Relaxed structures: Hf2CrIr

In Hf2CrIr, a fraction x of the Hf atoms was replaced by Ti. Every composition used one cell of 8 atoms with 4 of these sites, and the atoms and the lattice relaxed.

Hf2CrIr (P4/mmm), spin-polarized, relaxed in AM05 (VASP):
{"group": "P4/mmm", "cell": {"a": 3.19, "c": 6.415}, "sites": [["Cr", "1c", 0.5, 0.5, 0], ["Hf", "2g", 0, 0, 0.2428], ["Ir", "1d", 0.5, 0.5, 0.5]]}

Hf2CrIr (P4/mmm), spin-polarized, relaxed in optPBE-vdW (VASP):
{"group": "P4/mmm", "cell": {"a": 3.247, "c": 6.499}, "sites": [["Cr", "1c", 0.5, 0.5, 0], ["Hf", "2g", 0, 0, 0.2431], ["Ir", "1d", 0.5, 0.5, 0.5]]}

Hf3TiCr2Ir2 (I4mm), spin-polarized, relaxed in PBEsol (our DFT code):
{"group": "I4mm", "cell": {"a": 4.456, "c": 12.755}, "sites": [["Cr", "4b", 0, 0.5, 0.0033], ["Hf", "2a", 0, 0, 0.3776], ["Hf", "2a", 0, 0, 0.6214], ["Hf", "2a", 0, 0, 0.8807], ["Ir", "4b", 0, 0.5, 0.2474], ["Ti", "2a", 0, 0, 0.1189]]}

Hf3TiCr2Ir2 (I4mm), spin-polarized, relaxed in optPBE-vdW (VASP):
{"group": "I4mm", "cell": {"a": 4.522, "c": 12.906}, "sites": [["Cr", "4b", 0, 0.5, 0.0032], ["Hf", "2a", 0, 0, 0.3774], ["Hf", "2a", 0, 0, 0.6217], ["Hf", "2a", 0, 0, 0.8807], ["Ir", "4b", 0, 0.5, 0.2477], ["Ti", "2a", 0, 0, 0.1185]]}

HfTiCrIr (I4/mmm), spin-polarized, relaxed in PBEsol (our DFT code):
{"group": "I4/mmm", "cell": {"a": 4.389, "c": 12.615}, "sites": [["Cr", "4d", 0, 0.5, 0.25], ["Hf", "4e", 0, 0, 0.1302], ["Ir", "4c", 0, 0.5, 0], ["Ti", "4e", 0, 0, 0.3697]]}

HfTiCrIr (I4/mmm), spin-polarized, relaxed in AM05 (VASP):
{"group": "I4/mmm", "cell": {"a": 4.378, "c": 12.58}, "sites": [["Cr", "4d", 0, 0.5, 0.25], ["Hf", "4e", 0, 0, 0.13], ["Ir", "4c", 0, 0.5, 0], ["Ti", "4e", 0, 0, 0.3693]]}

HfTiCrIr (I4/mmm), spin-polarized, relaxed in optPBE-vdW (VASP):
{"group": "I4/mmm", "cell": {"a": 4.454, "c": 12.779}, "sites": [["Cr", "4d", 0, 0.5, 0.25], ["Hf", "4e", 0, 0, 0.13], ["Ir", "4c", 0, 0.5, 0], ["Ti", "4e", 0, 0, 0.3696]]}

HfTi3Cr2Ir2 (I4mm), relaxed in PBEsol (our DFT code):
{"group": "I4mm", "cell": {"a": 4.322, "c": 12.446}, "sites": [["Cr", "4b", 0, 0.5, 0.0039], ["Hf", "2a", 0, 0, 0.8793], ["Ir", "4b", 0, 0.5, 0.2463], ["Ti", "2a", 0, 0, 0.1201], ["Ti", "2a", 0, 0, 0.3822], ["Ti", "2a", 0, 0, 0.618]]}

HfTi3Cr2Ir2 (I4mm), relaxed in optPBE-vdW (VASP):
{"group": "I4mm", "cell": {"a": 4.381, "c": 12.607}, "sites": [["Cr", "4b", 0, 0.5, 0.0039], ["Hf", "2a", 0, 0, 0.8791], ["Ir", "4b", 0, 0.5, 0.2465], ["Ti", "2a", 0, 0, 0.1198], ["Ti", "2a", 0, 0, 0.3828], ["Ti", "2a", 0, 0, 0.6177]]}

HfTi3Cr2Ir2 (I4mm), relaxed in HSE12s (our DFT code):
{"group": "I4mm", "cell": {"a": 4.309, "c": 12.69}, "sites": [["Cr", "4b", 0, 0.5, 0.0033], ["Hf", "2a", 0, 0, 0.8795], ["Ir", "4b", 0, 0.5, 0.2464], ["Ti", "2a", 0, 0, 0.1205], ["Ti", "2a", 0, 0, 0.3825], ["Ti", "2a", 0, 0, 0.618]]}

Ti2CrIr (P4/mmm), relaxed in r2SCAN (our DFT code):
{"group": "P4/mmm", "cell": {"a": 3.031, "c": 6.172}, "sites": [["Cr", "1c", 0.5, 0.5, 0], ["Ir", "1d", 0.5, 0.5, 0.5], ["Ti", "2g", 0, 0, 0.2381]]}

Ti2CrIr (P4/mmm), relaxed in PBEsol (our DFT code):
{"group": "P4/mmm", "cell": {"a": 3.011, "c": 6.122}, "sites": [["Cr", "1c", 0.5, 0.5, 0], ["Ir", "1d", 0.5, 0.5, 0.5], ["Ti", "2g", 0, 0, 0.2378]]}

Ti2CrIr (P4/mmm), relaxed in optPBE-vdW (VASP):
{"group": "P4/mmm", "cell": {"a": 3.052, "c": 6.202}, "sites": [["Cr", "1c", 0.5, 0.5, 0], ["Ir", "1d", 0.5, 0.5, 0.5], ["Ti", "2g", 0, 0, 0.2373]]}

Ti2CrIr (P4/mmm), relaxed in HSE12s (our DFT code):
{"group": "P4/mmm", "cell": {"a": 2.998, "c": 6.24}, "sites": [["Cr", "1c", 0.5, 0.5, 0], ["Ir", "1d", 0.5, 0.5, 0.5], ["Ti", "2g", 0, 0, 0.2379]]}

Ti2CrIr (P4/mmm), relaxed in HSE06 (our DFT code):
{"group": "P4/mmm", "cell": {"a": 3.012, "c": 6.175}, "sites": [["Cr", "1c", 0.5, 0.5, 0], ["Ir", "1d", 0.5, 0.5, 0.5], ["Ti", "2g", 0, 0, 0.2362]]}
